Crystal record: Fe4Co2Al3Si3 (Imm2)

Fe4Co2Al3Si3 was modelled from Co2AlSi (Fm-3m) by replacing 66.7% of the Co by Fe in an ordered pattern.

The geometry is from r2SCAN (our DFT code, 500 eV cutoff) under symmetry constraints. Values from the hybrid HSE06 (our DFT code), PBEsol (our DFT code) and the machine-learned potential MACE-MPA-0 follow a separate relaxation.

Computing times, on virtual CPUs of a shared AMD EPYC server
Method | k-points | One run
r2SCAN (our DFT code) | 8×8×8 | 2.8 min on 1 CPU
PBEsol (our DFT code) | 8×8×8 | 96 s on 1 CPU
TM (VASP) | 8×8×8 | not given
r2SCAN (our DFT code, second run) | 8×8×8 | 71 s on 1 CPU
HSE12s (our DFT code) | 8×8×8 | 87 s on 12 CPUs
HSE06 (our DFT code) | 8×8×8 | 90 s on 12 CPUs
MACE-MPA-0 | n/a | under 1 s on 1 CPU
One run is the wall time to compute the 12-atom cell from scratch, at fixed geometry with those k-points, plus any analysis of its bands, orbitals and charges, which differs between methods.

The properties listed below are for a state with no moment on Co or Fe. HSE06 tends to make a metal's bands too wide and its moments too large, so a GGA is often nearer to measurement. The density of states is a broadened average over interpolated bands, and can be 20% or more from the value at the Fermi level itself.

{"space_group": "Imm2 (No. 44)", "abc_angstrom": [3.917, 11.747, 5.54], "angles": [90, 90, 90], "sites": [["Al", "4d", 0, 0.1657, 0.0011], ["Al", "2b", 0.5, 0, 0.4979], ["Si", "4d", 0, 0.1646, 0.4972], ["Si", "2b", 0.5, 0, 0.0056], ["Fe", "2a", 0, 0, 0.7503], ["Fe", "4d", 0, 0.3306, 0.7498], ["Co", "4d", 0, 0.3334, 0.25], ["Fe", "2a", 0, 0, 0.2501]]}

At 0 K, r2SCAN finds no imaginary vibration at the zone centre. Its r2SCAN energy of mixing from Co2AlSi and Fe2AlSi in the Fm-3m structure is −38 meV/atom.

Property | r2SCAN | HSE06 | PBEsol | MACE-MPA-0
Formation energy (eV/atom) | −0.380 | −0.186 | −0.615 | −0.521
Volume per atom (Å³) | 10.62 | 10.46 | 10.63 | 10.79
Bulk modulus (GPa) | n/a | 249 | 234 | 254
Density of states within 0.4 eV of E_F (states/eV per atom) | 0.22 | 0.11 | 0.36 | n/a
Shear modulus (GPa) | n/a | 170 | 149 | 134
Debye temperature from elasticity (K) | n/a | 758 | 714 | 683

It has no band gap in r2SCAN. It has none in HSE12s or HSE06 either.